Orthorhombic Zr2Ru2Ir3Rh from first principles

This crystal was modelled from NbRuIr2 (P4/mmm) by replacing Nb by Zr, then replacing 25% of the Ir by Rh in an ordered pattern.

Method
VASP relaxed the cell in r2SCAN, with PBE PAW potentials (Zr_sv, Ru_pv, Rh_pv, Ir), a 450 eV cutoff, Gaussian smearing of 0.1 eV. A copy was also relaxed with PBEsol (GPAW) and the machine-learned potential MACE-MPA-0.

Computing times, on virtual CPUs of a shared Intel Xeon server
Method | k-points | One run
r2SCAN (VASP) | 9×9×9 | not given
r2SCAN (GPAW) | 9×9×9 | 6.4 min on 8 CPUs
PBEsol (GPAW) | 9×9×9 | 2.5 min on 8 CPUs
MACE-MPA-0 | n/a | under 1 s on 1 CPU
One run is the wall time to compute the 8-atom cell from scratch, at fixed geometry with those k-points, plus any analysis of its bands, orbitals and charges, which differs between methods.

The density of states is a broadened average over interpolated bands, and can be 20% or more from the value at the Fermi level itself. The k-mesh alone can make changes of about 3% in the density of states, so its trend here is hardly resolved.

Structure
The crystal is orthorhombic (Fmmm). Its primitive cell in POSCAR format:
Zr2Ru2Ir3Rh
1.0
-3.9725 3.9433 0
-3.9725 -3.9433 0
3.9725 0 3.9317
Zr Ru Rh Ir
2 2 1 3
Direct
0 0 0
0.5 0.5 0
0 0.5 0
0.5 0 0
0.5 0 0.5
0 0.5 0.5
0 0 0.5
0.5 0.5 0.5

Stability
At 0 K, MACE-MPA-0 finds it unstable, with imaginary vibration at the zone centre (down to 28i cm⁻¹).

Properties
Property | r2SCAN | PBEsol | MACE-MPA-0
Formation energy (eV/atom) | −0.607 | −0.541 | −0.531
Volume per atom (Å³) | 15.40 | 15.06 | 15.78
Bulk modulus (GPa) | n/a | n/a | 238
Density of states within 0.4 eV of E_F (states/eV per atom) | 0.92 | 0.96 | n/a

It has no band gap in r2SCAN, and the states at the Fermi level are mainly Ru d and Ir d.